Relaxed structures: Zr2PdSb3

One point defect at a time was put into Zr2PdSb3: Pd vacancy; Sb vacancy (5-fold site); Zr-on-Sb antisite (5-fold site). The perfect cell has 24 atoms. Its lattice was held, and the atoms relaxed.

Zr2PdSb3 (P-4m2), relaxed in PBEsol:
{"group": "P-4m2", "cell": {"a": 3.912, "c": 8.544}, "sites": [["Pd", "1a", 0, 0, 0], ["Sb", "1b", 0.5, 0.5, 0], ["Sb", "2g", 0, 0.5, 0.6195], ["Zr", "2g", 0, 0.5, 0.261]]}

A neutral Pd vacancy in Zr2PdSb3 (P-4m2), 24-atom cell, relaxed in r2SCAN:
{"group": "I-4m2", "cell": {"a": 7.909, "c": 17.297}, "sites": [["Pd", "2b", 0, 0, 0.5], ["Pd", "4f", 0, 0.5, 0.5015], ["Sb", "8g", 0.2461, 0.2461, 0.5], ["Sb", "8i", 0, 0.2466, 0.8114], ["Sb", "8i", 0, 0.2504, 0.3091], ["Zr", "8i", 0, 0.2513, 0.6329], ["Zr", "8i", 0, 0.253, 0.1303]]}

A neutral Pd vacancy in Zr2PdSb3 (P-4m2), 24-atom cell, relaxed in PBEsol:
{"group": "I-4m2", "cell": {"a": 7.824, "c": 17.087}, "sites": [["Pd", "2b", 0, 0, 0.5], ["Pd", "4f", 0, 0.5, 0.5013], ["Sb", "8g", 0.2479, 0.2479, 0.5], ["Sb", "8i", 0, 0.2472, 0.8105], ["Sb", "8i", 0, 0.2502, 0.3091], ["Zr", "8i", 0, 0.2515, 0.6316], ["Zr", "8i", 0, 0.252, 0.13]]}

A neutral Sb vacancy (5-fold site) in Zr2PdSb3 (P-4m2), 24-atom cell, relaxed in r2SCAN:
23
Lattice="0 7.9092 0 -7.9092 0 0 3.9546 3.9546 8.6484" pbc="T T T"
Sb -5.925 1.977 0.035
Sb -1.984 1.977 0.035
Pd 0 3.996 0.014
Pd 0 7.868 0.014
Zr 0 1.977 2.23
Zr 0 5.932 2.224
Zr -3.955 1.977 2.271
Zr -3.955 5.932 2.305
Sb -5.982 3.935 3.325
Sb -1.927 3.935 3.325
Sb -5.982 7.929 3.325
Sb -1.927 7.929 3.325
Sb -3.955 5.932 5.344
Sb -3.955 9.887 5.367
Sb 0 5.932 5.504
Zr -2.083 4.021 6.41
Zr 2.083 4.021 6.41
Zr -2.083 7.843 6.41
Zr 2.083 7.843 6.41
Pd 0 3.966 8.476
Pd 0 7.898 8.476
Sb -1.885 9.887 8.596
Sb 1.885 9.887 8.596

A neutral Sb vacancy (5-fold site) in Zr2PdSb3 (P-4m2), 24-atom cell, relaxed in PBEsol:
23
Lattice="0 7.8237 0 -7.8237 0 0 3.9118 3.9118 8.5436" pbc="T T T"
Sb -5.88 1.956 0.031
Sb -1.943 1.956 0.031
Pd 0 3.945 0.017
Pd 0 7.79 0.017
Zr -3.912 1.956 2.211
Zr 0 1.956 2.234
Zr 0 5.868 2.197
Zr -3.912 5.868 2.251
Sb -5.9 3.9 3.284
Sb -1.923 3.9 3.284
Sb -5.9 7.836 3.284
Sb -1.923 7.836 3.284
Sb -3.912 5.868 5.283
Sb -3.912 9.78 5.273
Sb 0 5.868 5.419
Zr -2.042 3.955 6.335
Zr 2.042 3.955 6.335
Zr -2.042 7.781 6.335
Zr 2.042 7.781 6.335
Pd 0 3.921 8.391
Pd 0 7.814 8.391
Sb -1.892 9.78 8.504
Sb 1.892 9.78 8.504

A neutral Zr-on-Sb antisite (5-fold site) in Zr2PdSb3 (P-4m2), 24-atom cell, relaxed in r2SCAN:
24
Lattice="0 7.9092 0 -7.9092 0 0 3.9546 3.9546 8.6484" pbc="T T T"
Sb -5.846 1.977 0.025
Sb -2.063 1.977 0.025
Pd 0 4.007 0
Pd 0 7.856 0
Zr 0 1.977 2.113
Zr 0 5.932 2.183
Zr -3.955 1.977 2.279
Zr -3.955 5.932 2.365
Sb -6.042 3.882 3.339
Sb -1.867 3.882 3.339
Sb -6.042 7.982 3.339
Sb -1.867 7.982 3.339
Sb -3.955 5.932 5.291
Sb 0 5.932 5.316
Sb -3.955 9.887 5.339
Zr 0 9.887 5.79
Zr -2.102 4.052 6.409
Zr 2.102 4.052 6.409
Zr -2.102 7.812 6.409
Zr 2.102 7.812 6.409
Pd 0 3.94 8.433
Pd 0 7.924 8.433
Sb -1.852 9.887 8.6
Sb 1.852 9.887 8.6

A neutral Zr-on-Sb antisite (5-fold site) in Zr2PdSb3 (P-4m2), 24-atom cell, relaxed in PBEsol:
24
Lattice="0 7.8237 0 -7.8237 0 0 3.9118 3.9118 8.5436" pbc="T T T"
Sb -5.79 1.956 0.028
Sb -2.034 1.956 0.028
Pd 0 3.956 0.006
Pd 0 7.78 0.006
Zr 0 1.956 2.103
Zr 0 5.868 2.148
Zr -3.912 1.956 2.237
Zr -3.912 5.868 2.306
Sb -5.966 3.846 3.306
Sb -1.857 3.846 3.306
Sb -5.966 7.889 3.306
Sb -1.857 7.889 3.306
Sb -3.912 5.868 5.213
Sb 0 5.868 5.249
Sb -3.912 9.78 5.255
Zr 0 9.78 5.689
Zr -2.077 4.001 6.34
Zr 2.077 4.001 6.34
Zr -2.077 7.734 6.34
Zr 2.077 7.734 6.34
Pd 0 3.895 8.339
Pd 0 7.84 8.339
Sb -1.85 9.78 8.497
Sb 1.85 9.78 8.497
